Relaxed structures: GeSi3O8

Shear strain was applied to GeSi3O8 between [010] and [100]. The strain is the decrease of the right angle between them, in hundredths of a radian. Indices refer to the conventional cell of the ordered crystal (Immm). On the tetragonal axes of the simpler crystal in which Si and Ge aren't told apart, [010] is of the type <110> and [100] is of the type <001>. Only the atoms relaxed in the strained cells.

GeSi3O8 (Immm), +2.25% shear strain between [010] and [100], relaxed in PBEsol:
{"group": "C2/m", "cell": {"a": 8.017, "b": 6.04, "c": 5.463, "beta": 131.65}, "sites": [["Ge", "2c", 0, 0, 0.5], ["O", "4g", 0, 0.3091, 0], ["O", "4h", 0, 0.312, 0.5], ["O", "4i", 0.198, 0, 0.4355], ["O", "4i", 0.1982, 0, 0.9588], ["Si", "2a", 0, 0, 0], ["Si", "4i", 0.0003, 0.5, 0.7496]]}

GeSi3O8 (Immm), +4.5% shear strain between [010] and [100], relaxed in PBEsol:
{"group": "C2/m", "cell": {"a": 7.927, "b": 6.04, "c": 5.465, "beta": 130.95}, "sites": [["Ge", "2c", 0, 0, 0.5], ["O", "4g", 0, 0.309, 0], ["O", "4h", 0, 0.312, 0.5], ["O", "4i", 0.198, 0, 0.4346], ["O", "4i", 0.1984, 0, 0.9581], ["Si", "2a", 0, 0, 0], ["Si", "4i", 0.0006, 0.5, 0.7499]]}

GeSi3O8 (Immm), +6.75% shear strain between [010] and [100], relaxed in PBEsol:
{"group": "C2/m", "cell": {"a": 7.836, "b": 6.04, "c": 5.466, "beta": 130.24}, "sites": [["Ge", "2c", 0, 0, 0.5], ["O", "4g", 0, 0.3089, 0], ["O", "4h", 0, 0.3119, 0.5], ["O", "4i", 0.1981, 0, 0.4337], ["O", "4i", 0.1988, 0, 0.9576], ["Si", "2a", 0, 0, 0], ["Si", "4i", 0.0009, 0.5, 0.7501]]}
